Relaxed structures: Ga3AlN4

Shear strain was applied to Ga3AlN4 between [010] and [001]. The strain is the decrease of the right angle between them, in hundredths of a radian. Indices refer to the conventional cell of the ordered crystal (Pm). On the hexagonal axes of the simpler crystal in which Al and Ga aren't told apart, [001] is of the type <10-10> and [010] is of the type <11-20>. Only the atoms relaxed in the strained cells.

Ga3AlN4 (Pm), +1.5% shear strain between [010] and [001], relaxed in PBEsol (VASP):
8
Lattice="0 -0.0034 5.141 3.164 0.0237 0 0.0411 5.4767 0" pbc="T T T"
Ga 0.01 0.91 0.007
Al 1.61 3.667 0.011
N 1.589 1.874 0.623
N 3.189 4.55 0.613
Ga 1.594 1.844 2.574
Ga 3.195 4.576 2.574
N 0.016 0.908 3.198
N 1.617 3.664 3.253

Ga3AlN4 (Pm), +3% shear strain between [010] and [001], relaxed in PBEsol (VASP):
8
Lattice="-0.0001 -0.0034 5.141 3.164 0.0475 0 0.0822 5.4767 0" pbc="T T T"
Ga 0.021 0.91 0.007
Al 1.639 3.679 0.011
N 1.596 1.886 0.623
N 3.214 4.574 0.613
Ga 1.605 1.856 2.574
Ga 3.226 4.6 2.574
N 0.031 0.908 3.198
N 1.652 3.676 3.253

Ga3AlN4 (Pm), +4.5% shear strain between [010] and [001], relaxed in PBEsol (VASP):
8
Lattice="-0.0001 -0.0034 5.141 3.164 0.0712 0 0.1232 5.4767 0" pbc="T T T"
Ga 0.031 0.911 0.007
Al 1.667 3.691 0.011
N 1.603 1.898 0.623
N 3.24 4.598 0.613
Ga 1.617 1.868 2.574
Ga 3.257 4.623 2.574
N 0.047 0.907 3.198
N 1.687 3.687 3.253
